Computed properties of Co3RhAg2Cu2 (P1)

This crystal was built from Co2AgCu (Cm; itself made from Ag by substitution) by replacing 25% of the Co by Rh in an ordered pattern.

How was it computed?
Our DFT code relaxed the cell in PBEsol, with our DFT code's soft PAW datasets, plane waves to 420 eV, Gaussian smearing of 0.1 eV. That geometry also served for LDA (VASP). A copy was also relaxed with the machine-learned potential MACE-MPA-0.

Computing times, on virtual CPUs of a shared Intel Xeon (Granite Rapids) server
Method | k-points | One run
PBEsol (our DFT code) | 9×9×8 | 2.7 min on 16 CPUs
LDA (VASP) | 9×9×8 | not given
MACE-MPA-0 | n/a | under 1 s on 1 CPU
One run is the wall time to compute the 8-atom cell from scratch, at fixed geometry with those k-points, plus any analysis of its bands, orbitals and charges, which differs between methods.

Bulk Co3RhAg2Cu2 was computed with parallel spins. At its relaxed geometry under PBEsol, the lower of two antiparallel starts ends about 20 meV per magnetic atom higher, and no other order was tried.

Where are the atoms?
The crystal is triclinic (P1). Its primitive cell in POSCAR format:
Co3RhAg2Cu2
1.0
-4.2615 1.3182 -0.5508
-0.0093 5.2422 -0.0018
1.4369 -2.6221 -4.3789
Rh Co Cu Ag
1 3 2 2
Direct
0.2329 0.3575 0.8372
0.2327 0.8612 0.8366
0.7522 0.1221 0.6443
0.7472 0.6488 0.6469
0.2608 0.8651 0.373
0.2668 0.3768 0.3769
0.7462 0.6335 0.136
0.7612 0.135 0.1491

What does the calculation predict?
Formation energy (eV/atom): PBEsol gives 0.274, MACE-MPA-0 gives 0.254
Spin moment per atom (μB): PBEsol gives 0.70, LDA gives 0.66
Volume per atom (Å³): PBEsol gives 12.74, MACE-MPA-0 gives 13.51
Bulk modulus (GPa): MACE-MPA-0 gives 140

It has no band gap in PBEsol, and the states at the Fermi level are mainly Co d.

What is known of its stability?
At 0 K, MACE-MPA-0 finds no imaginary vibration in a supercell of 64 atoms. In PBEsol it is unstable against its elements.